Relaxed structures from a DFT study of Co on Be's site in BeO (P63mc)

They can include metastable forms and reference structures, such as a clean host or a free molecule. Learned potentials proposed many of the starting structures, and made any amorphous part.

A periodic cell (Be51CoO52, charge -3), relaxed in r2SCAN:
104
Lattice="6.7271 6.991 0 -2.6908 9.3213 0 4.0363 2.3303 8.741" pbc="T T T"
Be 1.324 3.62 0.016
Be -1.323 8.416 0.007
Be -0.257 10.985 0.026
Be 5.28 10.952 0.021
O 2.682 6.21 1.648
O 5.368 6.213 1.648
O 1.323 8.527 1.649
O 4.013 8.536 1.648
O 2.677 10.862 1.647
O 1.338 3.886 1.687
O 4.036 3.882 1.658
O -0.015 6.183 1.657
O -1.357 8.496 1.67
O -0.002 10.858 1.686
O 5.334 10.88 1.677
O 4.014 13.203 1.655
O 6.686 8.524 1.858
Be 2.66 3.084 2.167
Be 1.336 5.415 2.17
Be 4.027 5.439 2.17
Be -0.014 7.743 2.18
Be 2.675 7.759 2.17
Be 5.373 7.769 2.192
Be -1.392 10.095 2.154
Be 1.321 10.087 2.163
Be 4.016 10.08 2.189
Be 6.707 10.061 2.163
Be 2.678 12.41 2.178
Be 5.361 12.417 2.192
Be 4.014 14.759 2.187
O 2.643 3.076 3.793
O 1.325 5.43 3.826
O 4.012 5.428 3.804
O -0.017 7.743 3.831
O 2.667 7.755 3.826
O 1.326 10.073 3.819
O 4.016 10.075 3.836
O 2.679 12.403 3.805
O 5.359 12.418 3.838
O 4.009 14.743 3.83
O 5.333 7.738 3.867
O 8.06 7.735 3.857
O 6.693 10.103 3.867
Be 3.993 3.852 4.303
Be 1.314 3.872 4.362
Be 2.673 6.193 4.39
Be 5.348 6.193 4.391
Be 1.326 8.529 4.369
Be 4.011 8.521 4.389
Be 6.702 8.527 4.352
Be -0.025 10.851 4.361
Be 2.664 10.856 4.393
Be 5.355 10.86 4.385
Be 4.004 13.19 4.385
Be 6.708 13.187 4.377
Be 5.361 15.521 4.372
O 3.927 3.818 5.843
O 2.64 6.206 5.992
O 5.389 6.205 6.003
O 1.318 8.522 6.003
O 4.013 8.51 6.021
O 6.712 8.534 6.015
O 9.394 8.505 5.993
O 2.66 10.796 5.981
O 5.34 10.859 6.023
O 8.019 10.874 5.995
O 4.037 13.21 5.994
O 6.701 13.197 6.01
O 5.382 15.525 6
Be 2.663 3.092 6.542
Be 1.341 10.097 6.54
Be 8.067 12.421 6.548
Be 2.67 7.728 6.563
Be 5.367 7.731 6.585
Be 8.059 7.754 6.551
Be 3.986 10.082 6.567
Be 6.698 10.089 6.558
Be 5.339 12.419 6.589
Be 4.011 14.738 6.582
Be 6.708 14.746 6.552
Be 4.143 5.289 6.705
Be 2.604 12.645 6.715
O 9.257 10.023 8.118
O 6.878 5.509 8.176
O 3.884 5.862 8.175
O 2.614 7.846 8.209
O 5.42 7.786 8.196
O 8.08 7.763 8.2
O 4.066 9.986 8.212
O 6.697 10.092 8.2
O 2.977 12.085 8.163
O 5.436 12.402 8.192
O 8.044 12.432 8.201
O 6.74 14.755 8.205
O 8.039 17.079 8.197
Co 4.428 4.113 8.481
Be 4.062 8.469 8.719
Be 6.717 8.532 8.715
Be 9.414 8.596 8.714
Be 5.356 10.876 8.713
Be 8.08 10.86 8.709
Be 6.694 13.184 8.72
Be 5.42 15.56 8.737
Be 8.039 15.561 8.733

A periodic cell (Be51CoO52, charge +1, net moment 4 μB), relaxed in HSE06:
104
Lattice="6.7271 6.991 0 -2.6908 9.3213 0 4.0363 2.3303 8.741" pbc="T T T"
Be 1.396 3.953 0.013
Be 5.338 6.138 0.011
Be 0.005 6.213 0.001
Be 2.69 6.22 0.002
Be -1.315 8.466 0.01
Be 1.339 8.538 0
Be 3.958 8.549 0.007
Be 0.075 10.87 0.008
Be 2.7 10.88 0.003
Be 5.33 10.958 0.015
Be 1.34 13.187 0.003
Be 4.02 13.214 0.004
O -0.001 6.215 1.649
O -1.346 8.547 1.648
O 1.344 8.544 1.647
O 4.038 8.545 1.645
O 0 10.871 1.65
O 1.348 3.888 1.655
O 4.033 3.879 1.654
O 2.694 6.217 1.652
O 5.376 6.216 1.653
O 2.696 10.876 1.651
O 5.383 10.883 1.651
O 4.031 13.21 1.653
O 6.729 8.554 1.776
Be 2.695 3.107 2.194
Be 4.029 5.43 2.193
Be 1.347 5.451 2.189
Be 0.006 7.763 2.191
Be 2.683 7.768 2.188
Be 5.343 7.752 2.234
Be -1.309 10.077 2.232
Be 1.355 10.092 2.186
Be 4.035 10.101 2.191
Be 6.726 10.151 2.239
Be 2.689 12.429 2.189
Be 5.379 12.443 2.192
Be 4.034 14.758 2.191
O 2.691 3.106 3.848
O 1.345 5.441 3.83
O 4.035 5.432 3.847
O 0 7.767 3.835
O 2.69 7.771 3.831
O 1.346 10.095 3.828
O 4.039 10.096 3.832
O 2.688 12.429 3.845
O 5.382 12.43 3.834
O 4.037 14.761 3.832
O 5.373 7.764 3.852
O 8.078 7.761 3.851
O 6.725 10.11 3.854
Be 1.341 3.896 4.366
Be 4.037 3.882 4.365
Be 2.683 6.223 4.357
Be 5.388 6.213 4.368
Be 1.343 8.543 4.366
Be 4.029 8.546 4.376
Be 6.728 8.546 4.377
Be 0.005 10.864 4.364
Be 2.691 10.864 4.357
Be 5.373 10.882 4.377
Be 4.043 13.209 4.359
Be 6.727 13.207 4.367
Be 5.384 15.526 4.377
O 2.683 6.227 6.007
O 5.392 6.221 6.012
O 1.339 8.547 6.017
O 4.035 8.54 6.021
O 6.73 8.548 6.021
O 9.413 8.529 6.005
O 2.691 10.857 6.003
O 5.375 10.876 6.022
O 8.061 10.882 6.008
O 4.05 13.206 6.006
O 6.733 13.206 6.019
O 5.38 15.527 6.022
O 4.035 3.886 6.08
Be 2.64 3.075 6.478
Be 4.036 5.496 6.483
Be 2.681 7.783 6.548
Be 5.387 7.779 6.549
Be 8.065 7.752 6.549
Be 1.341 10.092 6.544
Be 4.04 10.087 6.549
Be 6.714 10.099 6.548
Be 2.742 12.395 6.489
Be 5.396 12.427 6.547
Be 8.072 12.434 6.543
Be 4.041 14.755 6.546
Be 6.727 14.757 6.552
O 9.271 9.993 8.143
O 2.833 12.325 8.146
O 6.716 5.421 8.208
O 4.036 5.631 8.168
O 8.051 7.733 8.205
O 2.671 7.802 8.205
O 5.395 7.791 8.204
O 4.047 10.075 8.203
O 6.706 10.098 8.203
O 5.413 12.424 8.204
O 8.089 12.425 8.206
O 6.725 14.756 8.208
O 8.063 17.097 8.207
Co 4.03 3.9 8.671

A periodic cell (Be51CoO52, net moment 3 μB), relaxed in HSE06:
104
Lattice="6.7271 6.991 0 -2.6908 9.3213 0 4.0363 2.3303 8.741" pbc="T T T"
Be 1.333 13.184 -0.001
O -0.001 6.213 1.647
O -1.345 8.547 1.648
O 1.342 8.545 1.647
O 4.036 8.545 1.648
O 5.386 10.879 1.649
O 1.343 3.884 1.652
O 4.032 3.878 1.653
O 2.692 6.216 1.651
O 5.374 6.216 1.652
O -0.001 10.87 1.652
O 2.697 10.876 1.651
O 4.031 13.211 1.651
O 6.725 8.545 1.868
Be 2.688 3.103 2.187
Be 1.345 5.441 2.182
Be 4.031 5.432 2.188
Be 0 7.766 2.183
Be 2.688 7.77 2.183
Be 5.363 7.76 2.237
Be -1.332 10.087 2.237
Be 1.35 10.095 2.182
Be 4.042 10.098 2.182
Be 6.726 10.118 2.238
Be 2.688 12.429 2.186
Be 5.381 12.434 2.183
Be 4.034 14.764 2.181
O 2.689 3.105 3.844
O 1.345 5.442 3.826
O 4.033 5.43 3.842
O 0 7.765 3.832
O 2.687 7.772 3.83
O 1.348 10.095 3.826
O 4.041 10.096 3.831
O 2.688 12.429 3.84
O 5.382 12.431 3.829
O 4.037 14.762 3.827
O 5.363 7.759 3.869
O 8.087 7.754 3.869
O 6.724 10.119 3.87
Be 1.342 3.895 4.372
Be 4.033 3.881 4.382
Be 2.684 6.22 4.358
Be 5.383 6.211 4.372
Be 1.342 8.545 4.365
Be 4.028 8.544 4.379
Be 6.726 8.546 4.373
Be 0.005 10.866 4.372
Be 2.692 10.866 4.357
Be 5.375 10.883 4.378
Be 4.041 13.21 4.357
Be 6.728 13.206 4.365
Be 5.384 15.527 4.379
O 2.679 6.231 5.997
O 5.398 6.22 6.005
O 1.338 8.548 6.014
O 4.033 8.542 6.023
O 6.73 8.549 6.023
O 9.415 8.529 6.005
O 2.691 10.855 5.996
O 5.371 10.88 6.023
O 8.058 10.888 6.006
O 4.054 13.209 5.996
O 6.732 13.208 6.014
O 5.381 15.525 6.023
O 4.035 3.884 6.067
Be 2.641 3.08 6.526
Be 4.035 5.495 6.524
Be 1.342 10.099 6.547
Be 2.74 12.398 6.519
Be 8.076 12.434 6.547
Be 4.036 14.752 6.549
Be 2.681 7.78 6.552
Be 5.388 7.774 6.552
Be 8.066 7.755 6.552
Be 4.036 10.09 6.553
Be 6.716 10.103 6.551
Be 5.394 12.431 6.552
Be 6.727 14.758 6.554
O 4.036 5.673 8.13
O 9.212 9.98 8.132
O 2.896 12.309 8.127
O 6.717 5.419 8.204
O 8.045 7.723 8.205
O 2.665 7.812 8.203
O 5.401 7.797 8.204
O 4.051 10.066 8.202
O 6.691 10.1 8.202
O 5.432 12.428 8.204
O 8.092 12.43 8.202
O 6.727 14.759 8.207
O 8.063 17.106 8.202
Co 4.037 3.883 8.711
Be 5.399 6.267 8.734
Be 4.041 8.542 8.736
Be 9.367 8.502 8.735
Be 6.726 8.552 8.737
Be 2.728 10.833 8.733
Be 5.375 10.871 8.736
Be 8.016 10.864 8.733
Be 4.096 13.184 8.735
Be 6.75 13.207 8.74
Be 9.405 13.269 8.733
Be 8.059 15.555 8.74

A periodic cell (Be51CoO52, charge -1, net moment 2 μB), relaxed in HSE06:
104
Lattice="6.7271 6.991 0 -2.6908 9.3213 0 4.0363 2.3303 8.741" pbc="T T T"
O 1.35 3.889 1.657
O 4.033 3.873 1.655
O 0 6.21 1.651
O 2.696 6.218 1.655
O 5.372 6.205 1.661
O -1.345 8.537 1.655
O 1.341 8.543 1.65
O 4.033 8.544 1.652
O 0.004 10.868 1.657
O 2.699 10.874 1.653
O 5.383 10.883 1.652
O 4.029 13.208 1.654
O 6.725 8.54 1.91
Be 2.684 3.098 2.185
Be 1.347 5.437 2.18
Be 4.035 5.43 2.187
Be -0.004 7.766 2.18
Be 2.693 7.772 2.18
Be 5.386 7.767 2.212
Be -1.355 10.096 2.209
Be 1.345 10.096 2.178
Be 4.047 10.093 2.179
Be 6.729 10.09 2.213
Be 2.688 12.426 2.186
Be 5.381 12.429 2.182
Be 4.034 14.767 2.18
O 2.689 3.103 3.843
O 1.345 5.443 3.827
O 4.032 5.428 3.841
O 0.002 7.761 3.834
O 2.687 7.772 3.83
O 1.351 10.092 3.825
O 4.042 10.094 3.833
O 2.687 12.427 3.838
O 5.381 12.432 3.832
O 4.038 14.76 3.829
O 8.093 7.749 3.872
O 5.357 7.755 3.874
O 6.724 10.125 3.874
Be 1.341 3.892 4.374
Be 4.031 3.88 4.391
Be 2.685 6.22 4.359
Be 5.383 6.213 4.371
Be 1.343 8.543 4.365
Be 4.033 8.54 4.38
Be 6.728 8.545 4.358
Be 0.003 10.862 4.371
Be 2.693 10.865 4.361
Be 5.379 10.88 4.38
Be 4.038 13.209 4.362
Be 6.728 13.204 4.367
Be 5.385 15.53 4.377
O 2.674 6.233 5.989
O 5.406 6.222 5.998
O 1.337 8.544 6.011
O 4.034 8.54 6.027
O 9.419 8.523 5.999
O 6.734 8.551 6.022
O 2.688 10.85 5.991
O 5.368 10.88 6.026
O 8.059 10.89 6.004
O 4.054 13.21 5.993
O 6.73 13.206 6.015
O 5.384 15.522 6.021
O 4.034 3.888 6.054
Be 4.039 5.503 6.54
Be 2.646 3.075 6.556
Be 2.681 7.778 6.558
Be 5.394 7.774 6.559
Be 8.071 7.755 6.559
Be 1.341 10.099 6.55
Be 4.03 10.091 6.565
Be 6.72 10.104 6.558
Be 2.731 12.399 6.551
Be 5.387 12.432 6.562
Be 8.08 12.431 6.55
Be 4.036 14.75 6.552
Be 6.726 14.755 6.557
O 4.041 5.779 8.102
O 9.163 9.931 8.118
O 2.931 12.272 8.113
O 6.722 5.42 8.198
O 8.046 7.707 8.207
O 2.653 7.826 8.205
O 5.419 7.813 8.207
O 4.049 10.056 8.207
O 6.683 10.108 8.205
O 5.435 12.431 8.207
O 8.093 12.432 8.198
O 6.727 14.753 8.207
O 8.059 17.091 8.196
Co 4.019 3.95 8.666
Be 5.394 6.258 8.735
Be 4.045 8.54 8.733
Be 9.387 8.522 8.738
Be 6.738 8.557 8.735
Be 2.703 10.861 8.734
Be 5.367 10.873 8.733
Be 8.044 10.852 8.73
Be 4.05 13.178 8.734
Be 6.749 13.2 8.738
Be 9.416 13.268 8.733
Be 5.367 15.51 8.738
Be 8.056 15.558 8.739

A periodic cell (Be51CoO52, charge -2, net moment 1 μB), relaxed in HSE06:
104
Lattice="6.7271 6.991 0 -2.6908 9.3213 0 4.0363 2.3303 8.741" pbc="T T T"
Co 0.234 1.681 0.008
Be 4.016 13.23 0.004
Be 1.301 3.596 0.063
Be -0.308 10.987 0.076
O 1.355 3.898 1.717
O 4.038 3.881 1.663
O -0.002 6.21 1.658
O 2.695 6.221 1.66
O 5.373 6.213 1.668
O -1.341 8.536 1.66
O 1.341 8.541 1.654
O 4.027 8.548 1.66
O 0.019 10.874 1.716
O 2.702 10.877 1.661
O 5.378 10.889 1.663
O 4.028 13.213 1.663
O 6.696 8.534 1.961
Be 2.687 3.102 2.213
Be 1.347 5.438 2.176
Be 4.034 5.436 2.183
Be -0.002 7.766 2.178
Be 2.688 7.775 2.174
Be 5.37 7.769 2.225
Be -1.365 10.112 2.208
Be 1.348 10.096 2.171
Be 4.049 10.094 2.18
Be 6.728 10.083 2.216
Be 2.688 12.426 2.187
Be 5.384 12.431 2.185
Be 4.035 14.775 2.181
O 1.341 5.449 3.833
O 4.031 5.431 3.839
O 0.001 7.763 3.835
O 2.683 7.776 3.829
O 1.353 10.089 3.83
O 4.046 10.091 3.836
O 2.691 12.426 3.839
O 5.38 12.433 3.836
O 4.038 14.764 3.831
O 2.694 3.109 3.865
O 5.342 7.749 3.886
O 8.098 7.749 3.883
O 6.722 10.131 3.891
Be 1.339 3.897 4.386
Be 4.035 3.883 4.395
Be 2.678 6.223 4.356
Be 5.379 6.212 4.383
Be 1.341 8.545 4.369
Be 4.028 8.538 4.393
Be 6.724 8.545 4.357
Be 0.007 10.867 4.381
Be 2.695 10.857 4.354
Be 5.38 10.881 4.394
Be 4.041 13.212 4.366
Be 6.726 13.206 4.375
Be 5.388 15.536 4.382
O 4.043 3.888 6.034
O 2.657 6.237 5.972
O 5.402 6.213 5.999
O 1.338 8.544 6.015
O 4.028 8.532 6.031
O 6.734 8.549 6.022
O 9.428 8.539 6.013
O 2.691 10.831 5.971
O 5.366 10.873 6.033
O 8.065 10.895 6.015
O 4.054 13.212 5.987
O 6.722 13.211 6.016
O 5.394 15.534 6.016
Be 4.021 5.497 6.533
Be 2.736 12.382 6.525
Be 2.675 3.105 6.582
Be 2.68 7.772 6.572
Be 5.394 7.757 6.6
Be 8.076 7.771 6.565
Be 1.345 10.099 6.557
Be 4.034 10.079 6.579
Be 6.725 10.102 6.572
Be 5.376 12.431 6.606
Be 8.067 12.437 6.562
Be 4.048 14.757 6.555
Be 6.725 14.757 6.566
O 3.943 5.773 8.062
O 9.252 10.011 8.145
O 2.934 12.175 8.053
O 6.799 5.467 8.163
O 8.078 7.746 8.211
O 2.639 7.829 8.216
O 5.418 7.806 8.208
O 4.06 10.024 8.218
O 6.711 10.106 8.214
O 5.454 12.407 8.205
O 8.068 12.447 8.203
O 6.734 14.764 8.212
O 8.058 17.086 8.202
Be 4.071 8.5 8.729
Be 6.723 8.54 8.728
Be 9.408 8.573 8.735
Be 2.718 10.818 8.73
Be 5.373 10.891 8.723
Be 8.078 10.869 8.728
Be 6.712 13.193 8.734
Be 9.384 13.257 8.732
Be 5.385 15.534 8.735

A periodic cell (Be51CoO52, charge -3), relaxed in HSE06:
104
Lattice="6.7271 6.991 0 -2.6908 9.3213 0 4.0363 2.3303 8.741" pbc="T T T"
Be 4.051 13.201 0.001
Be 1.245 3.657 0.064
Be 5.478 10.646 0.058
Co 0.044 1.92 0.167
Be -0.512 11.082 0.153
O 4.039 3.871 1.662
O 1.408 3.977 1.75
O 0.001 6.227 1.665
O 2.702 6.241 1.665
O 5.363 6.194 1.661
O -1.329 8.525 1.66
O 1.341 8.551 1.655
O 4.029 8.552 1.675
O -0.016 10.879 1.722
O 2.691 10.875 1.661
O 5.331 10.943 1.73
O 4.028 13.222 1.662
Be 6.743 10.019 1.84
O 6.718 8.393 1.979
Be 2.671 3.122 2.224
Be 4.027 5.428 2.174
Be 1.347 5.468 2.201
Be 5.356 7.742 2.236
Be 0.005 7.766 2.178
Be 2.691 7.789 2.174
Be 1.337 10.108 2.159
Be 4.051 10.109 2.203
Be 2.696 12.424 2.176
Be 5.383 12.445 2.201
Be 4.038 14.769 2.172
Be -1.344 10.063 2.261
O 4.03 5.429 3.825
O 1.333 5.458 3.845
O 0.007 7.768 3.844
O 2.68 7.785 3.826
O 1.352 10.095 3.835
O 2.7 12.422 3.829
O 4.05 14.759 3.82
O 2.695 3.1 3.864
O 8.108 7.736 3.917
O 5.335 7.752 3.889
O 4.035 10.092 3.856
O 6.727 10.104 3.944
O 5.385 12.444 3.857
Be 2.666 6.23 4.336
Be 1.318 3.88 4.374
Be 4.036 3.868 4.366
Be 5.397 6.217 4.351
Be 1.345 8.549 4.378
Be 4.027 8.54 4.399
Be 6.723 8.562 4.362
Be 0.01 10.867 4.396
Be 2.697 10.862 4.37
Be 5.407 10.864 4.381
Be 4.046 13.206 4.377
Be 6.726 13.207 4.388
Be 5.392 15.526 4.399
O 2.647 6.243 5.927
O 5.44 6.221 5.941
O 4.045 3.872 5.979
O 1.341 8.545 6.023
O 4.035 8.532 6.034
O 6.737 8.536 6.044
O 9.429 8.531 6.026
O 2.69 10.844 5.993
O 5.37 10.871 6.037
O 8.077 10.892 6.023
O 4.05 13.209 5.999
O 6.729 13.211 6.021
O 5.397 15.521 6.033
Be 4.041 5.477 6.386
Be 2.691 3.11 6.584
Be 5.392 7.748 6.598
Be 2.695 7.753 6.598
Be 8.074 7.763 6.574
Be 1.35 10.096 6.569
Be 4.041 10.088 6.578
Be 6.733 10.099 6.572
Be 2.713 12.409 6.557
Be 5.383 12.423 6.613
Be 8.084 12.434 6.557
Be 4.038 14.748 6.563
Be 6.734 14.75 6.575
O 4.021 5.77 7.845
O 9.282 10.002 8.149
O 2.843 12.264 8.091
O 6.751 5.46 8.179
O 8.07 7.731 8.216
O 2.671 7.83 8.211
O 5.404 7.818 8.215
O 4.058 10.066 8.212
O 6.727 10.091 8.217
O 5.497 12.381 8.187
O 8.09 12.429 8.192
O 6.736 14.755 8.214
O 8.065 17.084 8.21
Be 4.045 8.519 8.726
Be 6.718 8.542 8.734
Be 9.411 8.557 8.733
Be 2.715 10.863 8.725
Be 5.392 10.898 8.715
Be 8.118 10.876 8.739
Be 6.734 13.178 8.726
Be 5.37 15.511 8.739

A periodic cell (Be51CoO52, charge +3), relaxed in HSE06:
104
Lattice="6.7271 6.991 0 -2.6908 9.3213 0 4.0363 2.3303 8.741" pbc="T T T"
Be 0.002 6.205 0.02
Be 2.688 6.236 0.016
Be 1.321 8.544 0.02
Be 2.681 10.889 0.01
Be 1.358 13.204 0.015
Be 4.023 13.195 0.01
Be 1.466 3.979 0.071
Be 5.364 6.069 0.072
Be -1.339 8.387 0.077
Be 3.886 8.613 0.077
Be 0.133 10.937 0.071
Be 5.254 10.965 0.076
O 6.72 8.55 1.53
O 1.348 3.895 1.661
O 4.029 3.887 1.69
O -0.003 6.215 1.658
O 2.685 6.225 1.657
O 5.374 6.209 1.662
O -1.351 8.533 1.663
O 1.334 8.548 1.659
O 4.017 8.553 1.664
O 0.003 10.881 1.661
O 2.688 10.875 1.654
O 5.365 10.886 1.664
O 4.034 13.209 1.654
Be 2.667 3.099 2.19
Be 1.338 5.465 2.209
Be 4.014 5.466 2.179
Be 5.322 7.748 2.197
Be 0.009 7.758 2.216
Be 2.663 7.773 2.214
Be -1.303 10.064 2.196
Be 1.357 10.086 2.209
Be 4.022 10.106 2.224
Be 6.715 10.164 2.197
Be 2.716 12.413 2.167
Be 5.381 12.45 2.214
Be 4.034 14.748 2.22
O 1.338 5.443 3.842
O 4.03 5.44 3.849
O -0.005 7.771 3.848
O 2.684 7.769 3.846
O 5.383 7.773 3.813
O 8.063 7.775 3.814
O 1.34 10.098 3.842
O 4.028 10.101 3.847
O 6.722 10.097 3.814
O 2.686 12.431 3.848
O 5.376 12.433 3.846
O 4.032 14.761 3.844
O 2.688 3.112 3.85
Be 4.036 3.888 3.987
Be 1.322 3.902 4.361
Be 2.664 6.229 4.368
Be 5.398 6.226 4.362
Be 1.337 8.542 4.381
Be 4.028 8.549 4.374
Be 6.722 8.55 4.365
Be -0.003 10.856 4.361
Be 2.682 10.857 4.368
Be 5.37 10.88 4.374
Be 4.049 13.217 4.368
Be 6.718 13.213 4.382
Be 5.381 15.535 4.375
O 2.681 6.22 6.021
O 5.383 6.222 6.015
O 4.034 8.543 6.026
O 9.408 8.542 6.015
O 1.339 8.551 6.034
O 6.724 8.551 6.018
O 2.682 10.874 6.021
O 5.373 10.879 6.026
O 8.058 10.881 6.015
O 4.034 13.212 6.023
O 6.724 13.21 6.034
O 5.374 15.54 6.028
O 4.028 3.889 6.489
Be 4.031 5.541 6.473
Be 2.681 7.786 6.546
Be 5.383 7.788 6.542
Be 8.054 7.759 6.544
Be 1.338 10.09 6.544
Be 4.04 10.087 6.545
Be 6.702 10.1 6.543
Be 9.324 10.053 6.47
Be 2.768 12.383 6.476
Be 5.393 12.428 6.546
Be 8.057 12.439 6.545
Be 4.043 14.768 6.543
Be 6.722 14.763 6.554
O 6.725 5.441 8.228
O 4.037 5.565 8.204
O 2.685 7.773 8.214
O 5.384 7.775 8.21
O 8.063 7.767 8.22
O 9.303 10.036 8.203
O 4.026 10.093 8.212
O 6.712 10.104 8.21
O 2.781 12.38 8.207
O 5.379 12.43 8.215
O 8.07 12.43 8.222
O 6.719 14.763 8.224
O 8.064 17.093 8.222
Co 4.019 3.891 8.455

A periodic cell (Be51CoO52, charge +3, net moment 2 μB), relaxed in HSE06:
104
Lattice="6.7271 6.991 0 -2.6908 9.3213 0 4.0363 2.3303 8.741" pbc="T T T"
Be 1.429 3.953 0.046
Be 5.351 6.108 0.042
Be 0.011 6.201 0.013
Be 2.703 6.224 0.011
Be -1.315 8.416 0.05
Be 1.339 8.534 0.013
Be 0.13 10.889 0.046
Be 2.709 10.875 0.005
Be 5.32 10.956 0.049
Be 1.354 13.184 0.011
Be 4.026 13.207 0.003
Be 3.933 8.568 0.051
O 6.723 8.544 1.546
O 2.69 6.223 1.646
O 2.697 10.871 1.649
O 4.038 13.208 1.648
O 1.354 3.893 1.653
O 4.035 3.881 1.694
O 0.003 6.21 1.651
O 5.378 6.206 1.652
O -1.346 8.527 1.657
O 1.338 8.544 1.652
O 4.021 8.55 1.659
O 0.011 10.872 1.656
O 5.373 10.887 1.659
Be 2.665 3.091 2.174
Be 1.34 5.46 2.202
Be 4.022 5.47 2.168
Be 5.333 7.747 2.186
Be 0.006 7.761 2.208
Be 2.667 7.777 2.207
Be -1.3 10.061 2.191
Be 1.359 10.089 2.203
Be 4.027 10.105 2.209
Be 6.719 10.154 2.183
Be 2.726 12.409 2.159
Be 5.38 12.449 2.205
Be 4.035 14.749 2.207
O 2.69 3.107 3.837
O 1.344 5.439 3.834
O 4.034 5.439 3.836
O -0.001 7.767 3.839
O 2.687 7.767 3.838
O 5.387 7.77 3.809
O 8.067 7.77 3.81
O 1.344 10.097 3.837
O 4.032 10.1 3.838
O 6.727 10.094 3.807
O 2.693 12.426 3.838
O 5.38 12.431 3.838
O 4.035 14.756 3.837
Be 4.04 3.883 3.93
Be 1.333 3.894 4.359
Be 2.676 6.221 4.367
Be 5.399 6.218 4.359
Be 1.342 8.541 4.376
Be 4.036 8.545 4.363
Be 6.728 8.545 4.357
Be 0.001 10.858 4.36
Be 2.687 10.857 4.367
Be 5.377 10.875 4.365
Be 4.05 13.212 4.367
Be 6.726 13.208 4.375
Be 5.383 15.53 4.367
O 2.686 6.222 6.013
O 5.387 6.222 6.009
O 4.038 8.54 6.011
O 6.729 8.549 6.007
O 9.406 8.54 6.011
O 1.338 8.553 6.023
O 2.686 10.872 6.018
O 5.376 10.876 6.014
O 8.06 10.879 6.006
O 4.039 13.208 6.019
O 6.731 13.209 6.023
O 5.376 15.534 6.018
Be 4.034 5.577 6.542
Be 2.676 7.795 6.545
Be 5.386 7.789 6.537
Be 8.054 7.751 6.542
Be 9.293 10.035 6.537
Be 1.335 10.095 6.547
Be 4.042 10.083 6.541
Be 6.699 10.099 6.541
Be 2.798 12.367 6.526
Be 5.404 12.427 6.547
Be 8.064 12.439 6.546
Be 4.044 14.764 6.545
O 4.03 3.885 6.553
Be 6.722 14.763 6.551
O 6.724 5.426 8.219
O 4.036 5.661 8.21
O 8.051 7.74 8.211
O 2.676 7.802 8.203
O 5.389 7.785 8.196
O 9.22 10.002 8.214
O 4.044 10.072 8.2
O 6.695 10.093 8.199
O 2.884 12.322 8.231
O 5.421 12.422 8.205
O 8.089 12.425 8.209
O 6.723 14.759 8.216
O 8.064 17.108 8.212
Co 4.054 3.864 8.44

A periodic cell (Be51CoO52, charge +2, net moment 1 μB), relaxed in HSE06:
104
Lattice="6.7271 6.991 0 -2.6908 9.3213 0 4.0363 2.3303 8.741" pbc="T T T"
Be 1.425 3.948 0.048
Be 5.332 6.126 0.047
Be 0.001 6.208 0.013
Be 2.674 6.23 0.007
Be 1.325 8.546 0.013
Be 0.121 10.902 0.048
Be 2.698 10.888 0.006
Be 1.348 13.202 0.009
Be 4.025 13.217 0.006
Be -1.316 8.449 0.052
Be 3.902 8.579 0.051
Be 5.295 10.946 0.051
O 6.719 8.535 1.567
O 1.347 3.891 1.66
O 4.03 3.888 1.686
O -0.003 6.215 1.657
O 2.681 6.224 1.655
O 5.368 6.212 1.659
O -1.348 8.538 1.661
O 1.333 8.551 1.66
O 4.011 8.554 1.666
O 0.01 10.88 1.665
O 2.692 10.88 1.657
O 5.368 10.885 1.662
O 4.034 13.215 1.652
Be 2.67 3.098 2.179
Be 1.337 5.456 2.201
Be 4.016 5.465 2.171
Be 0.005 7.763 2.208
Be 2.666 7.774 2.208
Be 5.335 7.758 2.189
Be -1.316 10.077 2.188
Be 1.355 10.093 2.205
Be 4.024 10.104 2.212
Be 6.715 10.138 2.185
Be 2.715 12.419 2.163
Be 5.381 12.445 2.203
Be 4.033 14.757 2.205
O 2.688 3.112 3.848
O 1.338 5.441 3.84
O 4.03 5.438 3.848
O -0.005 7.773 3.846
O 2.683 7.768 3.848
O 5.379 7.771 3.82
O 8.064 7.776 3.819
O 1.341 10.102 3.846
O 4.028 10.102 3.845
O 6.721 10.095 3.815
O 2.687 12.434 3.846
O 5.377 12.434 3.841
O 4.032 14.763 3.839
Be 4.034 3.885 4.007
Be 1.321 3.899 4.364
Be 2.667 6.225 4.373
Be 5.394 6.223 4.366
Be 1.337 8.546 4.381
Be 4.028 8.548 4.372
Be 6.72 8.549 4.366
Be -0.005 10.862 4.368
Be 2.684 10.863 4.374
Be 5.371 10.88 4.371
Be 4.05 13.219 4.369
Be 6.72 13.214 4.378
Be 5.38 15.538 4.373
O 2.686 6.216 6.024
O 5.378 6.214 6.018
O 4.033 8.542 6.023
O 6.719 8.549 6.018
O 9.401 8.544 6.019
O 1.34 8.557 6.034
O 2.688 10.876 6.023
O 5.371 10.88 6.021
O 8.049 10.883 6.009
O 4.045 13.213 6.015
O 6.73 13.215 6.028
O 5.374 15.539 6.025
O 4.028 3.865 6.511
Be 4.031 5.526 6.524
Be 5.379 7.781 6.55
Be 9.301 10.052 6.529
Be 2.792 12.383 6.533
Be 2.68 7.786 6.554
Be 8.05 7.757 6.551
Be 1.337 10.104 6.552
Be 4.04 10.087 6.551
Be 6.696 10.101 6.551
Be 5.402 12.431 6.552
Be 8.06 12.437 6.553
Be 4.043 14.763 6.551
Be 6.724 14.767 6.557
O 6.729 5.435 8.223
O 4.036 5.576 8.22
O 2.678 7.784 8.214
O 5.38 7.771 8.21
O 8.047 7.752 8.217
O 9.203 10.04 8.207
O 4.033 10.083 8.211
O 6.68 10.101 8.209
O 2.888 12.376 8.21
O 5.418 12.433 8.213
O 8.075 12.432 8.218
O 6.724 14.771 8.221
O 8.06 17.128 8.22
Co 4.026 3.841 8.457
